Relaxed structures: Mg3YTe4

In Mg3YTe4, every Y atom was replaced by Sc, In, Er or Lu. Each began in the structure of Mg3YTe4, and the atoms and the lattice relaxed within its symmetry.

Mg3ScTe4 (Cmmm), relaxed in r2SCAN (VASP):
{"group": "Cmmm", "cell": {"a": 8.513, "b": 11.955, "c": 4.152}, "sites": [["Mg", "2a", 0, 0, 0], ["Mg", "4f", 0.25, 0.25, 0.5], ["Sc", "2b", 0, 0.5, 0], ["Te", "4h", 0.2488, 0, 0.5], ["Te", "4i", 0, 0.25, 0]]}

Mg3InTe4 (Cmmm), relaxed in r2SCAN (VASP):
{"group": "Cmmm", "cell": {"a": 8.54, "b": 12.095, "c": 4.247}, "sites": [["In", "2b", 0, 0.5, 0], ["Mg", "2a", 0, 0, 0], ["Mg", "4f", 0.25, 0.25, 0.5], ["Te", "4h", 0.2398, 0, 0.5], ["Te", "4i", 0, 0.2457, 0]]}

Mg3LuTe4 (Cmmm), relaxed in r2SCAN (VASP):
{"group": "Cmmm", "cell": {"a": 8.62, "b": 12.07, "c": 4.19}, "sites": [["Lu", "2b", 0, 0.5, 0], ["Mg", "2a", 0, 0, 0], ["Mg", "4f", 0.25, 0.25, 0.5], ["Te", "4h", 0.2448, 0, 0.5], ["Te", "4i", 0, 0.2479, 0]]}

Mg3ScTe4 (Cmmm), held on the lattice of Mg3YTe4, relaxed in PBEsol (VASP):
{"group": "Cmmm", "cell": {"a": 8.592, "b": 12.017, "c": 4.16}, "sites": [["Mg", "2a", 0, 0, 0], ["Mg", "4f", 0.25, 0.25, 0.5], ["Sc", "2b", 0, 0.5, 0], ["Te", "4h", 0.2484, 0.5, 0.5], ["Te", "4i", 0, 0.2512, 0]]}

Mg3ScTe4 (Cmmm), held on the lattice of Mg3YTe4, relaxed in r2SCAN (VASP):
{"group": "Cmmm", "cell": {"a": 8.659, "b": 12.136, "c": 4.2}, "sites": [["Mg", "2a", 0, 0, 0], ["Mg", "4f", 0.25, 0.25, 0.5], ["Sc", "2b", 0, 0.5, 0], ["Te", "4h", 0.2498, 0, 0.5], ["Te", "4i", 0, 0.2508, 0]]}
